Relaxed structures: SnTiNb2S8

In SnTiNb2S8, one Sn atom in 4 was replaced by Li, Ag or Bi. All runs used one cell of 48 atoms, in which the atoms and the lattice relaxed.

SnTiNb2S8 (C2), relaxed in rVV10:
{"group": "C2", "cell": {"a": 11.407, "b": 7.261, "c": 6.209, "beta": 90.19}, "sites": [["Nb", "2a", 0, 0.9995, 0], ["Nb", "2b", 0, 0.2325, 0.5], ["S", "4c", 0.125, 0.5022, 0.64], ["S", "4c", 0.1262, 0.2378, 0.1745], ["S", "4c", 0.1273, 0.7698, 0.1791], ["S", "4c", 0.1277, 0.9991, 0.6682], ["Sn", "2a", 0, 0.5089, 0], ["Ti", "2b", 0, 0.7413, 0.5]]}

SnTiNb2S8 (C2), relaxed in HSE06+D3(BJ):
{"group": "C2", "cell": {"a": 11.092, "b": 6.998, "c": 5.956, "beta": 90.24}, "sites": [["Nb", "2a", 0, 0.9992, 0], ["Nb", "2b", 0, 0.2268, 0.5], ["S", "4c", 0.1264, 0.5023, 0.648], ["S", "4c", 0.1287, 0.2443, 0.1703], ["S", "4c", 0.1321, 0.996, 0.6647], ["S", "4c", 0.1321, 0.7662, 0.1768], ["Sn", "2a", 0, 0.5109, 0], ["Ti", "2b", 0, 0.7457, 0.5]]}

Li substituting for Sn in SnTiNb2S8 (C2), 1 in 4, relaxed in r2SCAN+D3(BJ):
48
Lattice="-0.0046 7.0697 6.0676 -0.0046 -7.0697 6.0676 11.4861 0 -0.007" pbc="T T T"
S 1.451 0.031 2.032
S 7.238 -0.033 2.073
Nb 5.902 1.625 2.891
Ti 5.798 -1.822 3.024
Nb -0.002 -1.629 3.035
Ti 11.482 1.815 3.029
S 10.078 -3.537 3.924
S 4.349 0.021 3.903
S 10.074 3.532 3.926
S 10.027 0.03 4.03
S 4.324 -3.483 4.057
S 4.354 3.571 4.053
S 1.45 -5.405 5.002
S 7.207 -5.25 4.995
S 7.137 -1.855 5.009
S 1.427 -1.715 5.035
S 1.45 1.665 4.999
S 7.128 1.854 5.013
S 1.427 5.349 5.038
S 7.174 5.264 4.966
Nb -0.005 -7.063 6.068
Li 5.738 -7.062 6.064
Nb 5.738 -3.774 6.064
Sn -0.005 -3.594 6.068
Nb -0.005 0.009 6.068
Sn 5.738 -0.007 6.064
Sn -0.005 3.471 6.068
Nb 5.738 3.829 6.064
S 10.027 -5.405 7.126
S 4.27 -5.25 7.133
S 4.34 -1.855 7.119
S 10.05 -1.715 7.093
S 10.027 1.665 7.129
S 4.349 1.854 7.115
S 10.05 5.349 7.09
S 4.302 5.264 7.163
S 7.153 -3.483 8.071
S 1.45 0.03 8.098
S 7.123 3.571 8.075
S 1.399 -3.537 8.204
S 7.128 0.021 8.225
S 1.403 3.532 8.202
Ti 5.679 -1.822 9.104
Nb -0.007 -1.629 9.1
Ti -0.005 1.815 9.099
Nb 5.575 1.625 9.237
S 4.239 -0.033 10.055
S 10.025 0.031 10.096

Li substituting for Sn in SnTiNb2S8 (C2), 1 in 4, relaxed in rVV10:
48
Lattice="-0.0081 7.1976 6.1773 -0.0081 -7.1976 6.1773 11.4568 0 -0.0137" pbc="T T T"
S 1.454 0.022 2.058
S 7.25 -0.028 2.094
Nb 5.91 1.625 2.949
Ti 5.808 -1.881 3.088
Nb 11.451 -1.691 3.076
Ti -0.002 1.856 3.094
S 10.016 -3.603 3.935
S 4.326 0.024 3.932
S 10.014 3.593 3.938
S 4.3 -3.539 4.137
S 9.99 0.022 4.109
S 4.321 3.642 4.139
S 1.452 -5.527 5.078
S 7.201 -5.347 5.093
S 7.139 -1.913 5.071
S 1.448 -1.707 5.109
S 1.457 1.668 5.077
S 7.128 1.921 5.063
S 7.168 5.375 5.053
S 1.443 5.483 5.113
Nb -0.008 -7.186 6.177
Li 5.72 -7.18 6.17
Nb 5.72 -3.865 6.17
Sn -0.008 -3.65 6.177
Nb -0.008 0.007 6.177
Sn 5.72 0.003 6.17
Sn -0.008 3.541 6.177
Nb 5.72 3.945 6.17
S 4.239 -5.347 7.248
S 9.993 -1.707 7.232
S 9.998 5.483 7.228
S 9.988 -5.527 7.263
S 4.302 -1.913 7.27
S 9.984 1.668 7.264
S 4.313 1.921 7.278
S 4.272 5.375 7.288
S 7.141 -3.539 8.204
S 1.45 0.022 8.232
S 7.119 3.642 8.202
S 1.425 -3.603 8.405
S 7.114 0.024 8.409
S 1.426 3.593 8.403
Ti 11.443 1.856 9.247
Ti 5.632 -1.881 9.253
Nb -0.01 -1.691 9.265
Nb 5.53 1.625 9.392
S 4.191 -0.028 10.247
S 9.987 0.022 10.283

Li substituting for Sn in SnTiNb2S8 (C2), 1 in 4, relaxed in HSE06+D3(BJ):
48
Lattice="-0.0024 6.9529 5.9575 -0.0024 -6.9529 5.9575 11.1065 0 -0.0029" pbc="T T T"
S 1.46 0.03 1.999
S 7.036 -0.031 2.023
Nb 5.695 1.615 2.808
Ti 5.597 -1.785 2.979
Nb 11.1 -1.583 2.979
Ti 11.103 1.784 2.985
S 4.153 0.028 3.832
S 9.698 -3.487 3.851
S 9.693 3.467 3.853
S 4.128 -3.404 3.981
S 9.635 0.031 3.958
S 4.164 3.513 3.969
S 1.463 -5.324 4.91
S 7.03 -5.18 4.927
S 6.962 -1.825 4.918
S 1.434 -1.695 4.946
S 1.467 1.63 4.908
S 6.937 1.823 4.921
S 6.989 5.181 4.887
S 1.432 5.249 4.951
Nb -0.002 -6.942 5.958
Li 5.551 -6.949 5.956
Nb 5.551 -3.706 5.956
Sn -0.002 -3.543 5.958
Nb -0.002 0.007 5.958
Sn 5.551 -0.005 5.956
Sn -0.002 3.404 5.958
Nb 5.551 3.756 5.956
S 9.639 -5.324 7.002
S 4.072 -5.18 6.985
S 4.14 -1.825 6.994
S 9.668 -1.695 6.966
S 9.635 1.63 7.005
S 4.165 1.823 6.991
S 4.113 5.181 7.025
S 9.67 5.249 6.961
S 6.973 -3.404 7.931
S 6.938 3.513 7.943
S 1.467 0.031 7.954
S 1.404 -3.487 8.061
S 6.949 0.028 8.08
S 1.409 3.467 8.059
Ti 5.505 -1.785 8.933
Nb 0.001 -1.583 8.933
Ti -0.001 1.784 8.927
Nb 5.407 1.615 9.104
S 4.066 -0.031 9.889
S 9.642 0.03 9.913

Ag substituting for Sn in SnTiNb2S8 (C2), 1 in 4, relaxed in r2SCAN+D3(BJ):
48
Lattice="-0.0088 7.0826 6.0825 -0.0088 -7.0826 6.0825 11.5086 0 -0.0146" pbc="T T T"
S 1.446 0.03 2.037
S 7.287 -0.063 2.176
Nb 5.894 1.6 2.901
Ti 5.776 -1.859 3.049
Nb 11.503 -1.634 3.031
Ti 11.499 1.818 3.036
S 10.107 -3.542 3.922
S 4.34 0.007 3.909
S 10.094 3.536 3.929
S 10.048 0.029 4.032
S 4.324 -3.54 4.069
S 4.365 3.591 4.067
S 7.307 -5.151 4.928
S 7.218 5.225 4.932
S 1.443 -5.419 5.015
S 7.123 -1.867 5.041
S 1.423 -1.72 5.048
S 1.444 1.666 5.012
S 7.116 1.866 5.027
S 1.418 5.357 5.05
Nb -0.009 -7.078 6.083
Ag 5.745 -6.877 6.075
Nb 5.745 -3.789 6.075
Sn -0.009 -3.603 6.083
Nb -0.009 0.003 6.083
Sn 5.745 -0.003 6.075
Sn -0.009 3.475 6.083
Nb 5.745 3.845 6.075
S 10.048 -5.419 7.136
S 4.368 -1.867 7.11
S 10.068 -1.72 7.102
S 10.047 1.666 7.138
S 4.375 1.866 7.123
S 10.073 5.357 7.101
S 4.184 -5.151 7.223
S 4.273 5.225 7.219
S 7.167 -3.54 8.081
S 1.443 0.029 8.118
S 7.125 3.591 8.084
S 1.384 -3.542 8.229
S 7.151 0.007 8.242
S 1.397 3.536 8.222
Ti 5.715 -1.859 9.102
Nb -0.012 -1.634 9.119
Ti -0.008 1.818 9.114
Nb 5.597 1.6 9.25
S 4.204 -0.063 9.975
S 10.045 0.03 10.113

Ag substituting for Sn in SnTiNb2S8 (C2), 1 in 4, relaxed in rVV10:
48
Lattice="-0.0131 7.2113 6.1949 -0.0131 -7.2113 6.1949 11.4785 0 -0.023" pbc="T T T"
S 1.449 0.018 2.063
S 7.308 -0.06 2.214
Nb 5.909 1.605 2.959
Ti 5.78 -1.916 3.116
Nb 11.468 -1.692 3.077
Ti -0.007 1.863 3.107
S 10.043 -3.608 3.932
S 4.319 0.01 3.941
S 10.033 3.598 3.94
S 10.012 0.02 4.113
S 4.295 -3.599 4.153
S 4.333 3.666 4.155
S 7.304 -5.244 5.016
S 7.218 5.332 5.01
S 1.446 -5.542 5.093
S 7.121 -1.928 5.108
S 1.442 -1.712 5.124
S 1.449 1.669 5.091
S 7.111 1.936 5.085
S 1.434 5.492 5.126
Nb -0.013 -7.2 6.195
Ag 5.726 -7.009 6.183
Nb 5.726 -3.886 6.183
Sn -0.013 -3.658 6.195
Nb -0.013 0.001 6.195
Sn 5.726 0.005 6.183
Sn -0.013 3.544 6.195
Nb 5.726 3.969 6.183
S 10.011 -1.712 7.243
S 10.019 5.492 7.241
S 10.006 -5.542 7.273
S 4.332 -1.928 7.259
S 10.003 1.669 7.276
S 4.342 1.936 7.282
S 4.148 -5.244 7.351
S 4.234 5.332 7.356
S 7.157 -3.599 8.214
S 7.119 3.666 8.212
S 1.441 0.02 8.254
S 1.41 -3.608 8.434
S 7.134 0.01 8.426
S 1.419 3.598 8.427
Ti 5.672 -1.916 9.251
Nb -0.016 -1.692 9.29
Ti -0.019 1.863 9.283
Nb 5.543 1.605 9.407
S 4.144 -0.06 10.153
S 10.004 0.018 10.304

Ag substituting for Sn in SnTiNb2S8 (C2), 1 in 4, relaxed in HSE06+D3(BJ):
48
Lattice="-0.0011 6.968 5.9667 -0.0011 -6.968 5.9667 11.1367 0 -0.0003" pbc="T T T"
S 1.424 0.016 2.023
S 7.102 -0.053 2.166
Nb 5.683 1.591 2.838
Ti 5.578 -1.816 2.999
Nb 11.09 -1.597 3.095
Ti 11.118 1.753 3.102
S 4.14 0.011 3.837
S 9.746 -3.499 3.868
S 9.735 3.497 3.873
S 4.139 -3.471 3.996
S 9.64 0.073 3.958
S 4.181 3.54 3.986
S 7.058 5.124 4.841
S 1.441 -5.338 4.911
S 7.144 -5.066 4.852
S 1.481 1.647 4.922
S 6.931 1.841 4.942
S 1.421 5.259 4.949
S 6.948 -1.836 4.95
S 1.48 -1.706 4.967
Nb -0.001 -6.955 5.967
Ag 5.567 -6.79 5.967
Nb 5.567 -3.73 5.967
Sn -0.001 -3.563 5.967
Nb -0.001 -0.049 5.967
Sn 5.567 -0.002 5.967
Sn -0.001 3.435 5.967
Nb 5.567 3.781 5.967
S 9.693 -5.338 7.022
S 4.186 -1.836 6.983
S 9.654 -1.706 6.967
S 9.654 1.647 7.011
S 4.204 1.841 6.991
S 9.713 5.259 6.985
S 3.99 -5.066 7.081
S 4.076 5.124 7.092
S 6.995 -3.471 7.937
S 6.954 3.54 7.947
S 1.495 0.073 7.975
S 1.388 -3.499 8.065
S 6.994 0.011 8.096
S 1.4 3.497 8.06
Nb 0.044 -1.597 8.838
Ti 0.017 1.753 8.831
Ti 5.556 -1.816 8.934
Nb 5.452 1.591 9.095
S 4.033 -0.053 9.767
S 9.71 0.016 9.911

Bi substituting for Sn in SnTiNb2S8 (C2), 1 in 4, relaxed in r2SCAN+D3(BJ):
48
Lattice="0.0091 7.14 6.1063 0.0091 -7.14 6.1063 11.463 0 0.018" pbc="T T T"
Nb 0 0 0
S 1.449 0.023 2.043
S 7.188 -0.002 2.279
Nb 5.752 1.864 2.997
Ti 5.719 -1.785 3.112
Nb 0.005 -1.645 3.056
Ti 0.008 1.823 3.057
S 10.074 -3.576 3.974
S 4.333 0.005 3.971
S 10.076 3.56 3.973
S 4.291 -3.546 4.083
S 10.024 0.025 4.083
S 4.323 3.604 4.076
S 1.448 -5.469 5.028
S 7.265 -5.199 5.019
S 1.451 1.674 5.031
S 7.22 5.16 4.982
S 7.161 -1.882 5.051
S 1.427 -1.736 5.063
S 7.147 1.839 5.077
S 1.426 5.404 5.062
Sn 0.009 -3.639 6.106
Nb 5.741 -3.623 6.115
Nb 0.009 -0.001 6.106
Sn 5.741 -0.04 6.115
Sn 0.009 3.5 6.106
Nb 5.741 3.587 6.115
Bi 5.741 7.075 6.115
S 10.034 -5.469 7.202
S 4.216 -5.199 7.212
S 4.32 -1.882 7.179
S 10.055 -1.736 7.168
S 10.031 1.674 7.2
S 4.334 1.839 7.154
S 4.261 5.16 7.249
S 10.055 5.404 7.168
S 7.19 -3.546 8.148
S 1.457 0.025 8.148
S 7.159 3.604 8.154
S 1.407 -3.576 8.257
S 7.148 0.005 8.26
S 1.405 3.56 8.257
Ti 5.762 -1.785 9.118
Nb 0.014 -1.645 9.157
Ti 11.473 1.823 9.174
Nb 5.729 1.864 9.233
S 4.293 -0.002 9.951
S 10.032 0.023 10.187

Bi substituting for Sn in SnTiNb2S8 (C2), 1 in 4, relaxed in rVV10:
48
Lattice="0.0044 7.2857 6.244 0.0044 -7.2857 6.244 11.4125 0 0.0096" pbc="T T T"
S 1.449 0.01 2.073
S 7.127 -0.007 2.371
Ti 5.628 -1.821 3.095
Nb 0.003 -1.708 3.125
Nb 5.567 1.862 3.084
Ti 11.411 1.879 3.134
S 9.997 -3.651 3.998
S 4.239 -0.007 4.009
S 9.994 3.631 3.997
S 4.295 -3.693 4.188
S 9.972 0.011 4.181
S 4.274 3.708 4.196
S 1.446 -5.61 5.123
S 7.245 -5.3 5.114
S 1.447 1.68 5.126
S 7.207 5.279 5.066
S 7.15 -1.952 5.154
S 1.442 -1.726 5.155
S 7.152 1.935 5.169
S 1.44 5.563 5.151
Nb 0.004 -7.28 6.244
Sn 0.004 -3.7 6.244
Nb 5.711 -3.519 6.249
Nb 0.004 0.009 6.244
Sn 5.711 -0.019 6.249
Nb 5.711 3.532 6.249
Sn 0.004 3.588 6.244
Bi 5.711 7.221 6.249
S 4.271 -1.952 7.343
S 9.98 -1.726 7.343
S 4.269 1.935 7.328
S 9.981 5.563 7.346
S 9.975 -5.61 7.375
S 4.176 -5.3 7.383
S 9.974 1.68 7.372
S 4.214 5.279 7.432
S 7.127 -3.693 8.31
S 1.45 0.011 8.316
S 7.148 3.708 8.302
S 1.425 -3.651 8.499
S 7.183 -0.007 8.488
S 1.427 3.631 8.501
Ti 5.794 -1.821 9.402
Nb 0.006 -1.708 9.363
Ti 0.01 1.879 9.364
Nb 5.854 1.862 9.413
S 4.294 -0.007 10.127
S 9.973 0.01 10.425

Bi substituting for Sn in SnTiNb2S8 (C2), 1 in 4, relaxed in HSE06+D3(BJ):
48
Lattice="0.0207 7.0402 5.9743 0.0207 -7.0402 5.9743 11.0974 0 0.0398" pbc="T T T"
S 1.425 0.015 2.028
S 7.034 0.013 2.251
Nb 5.616 1.814 2.876
Ti 5.541 -1.806 3.109
Nb 11.049 -1.621 3.136
Ti 11.101 1.762 3.136
S 9.717 -3.525 3.901
S 4.162 0.035 3.889
S 9.723 3.535 3.908
S 4.102 -3.449 4.009
S 9.629 0.083 4.006
S 4.161 3.584 3.981
S 1.443 -5.399 4.913
S 7.134 -5.131 4.929
S 1.487 1.661 4.929
S 7.046 5.07 4.886
S 6.992 -1.852 4.958
S 1.48 -1.719 4.962
S 6.977 1.807 4.981
S 1.434 5.317 4.963
Nb 0.021 -7.028 5.974
Nb 5.569 -3.661 5.994
Sn 0.021 -3.602 5.974
Nb 0.021 -0.057 5.974
Sn 5.569 -0.029 5.994
Sn 0.021 3.473 5.974
Nb 5.569 3.548 5.994
Bi 5.569 6.97 5.994
S 4.147 -1.852 7.03
S 9.659 -1.719 7.027
S 4.162 1.807 7.008
S 9.705 5.317 7.026
S 9.696 -5.399 7.076
S 4.005 -5.131 7.059
S 9.651 1.661 7.059
S 4.092 5.07 7.102
S 7.037 -3.449 7.98
S 1.51 0.083 7.983
S 6.978 3.584 8.008
S 1.422 -3.525 8.087
S 6.977 0.035 8.099
S 1.416 3.535 8.08
Ti 5.598 -1.806 8.879
Nb 0.089 -1.621 8.853
Ti 0.038 1.762 8.852
Nb 5.523 1.814 9.113
S 4.105 0.013 9.738
S 9.714 0.015 9.96
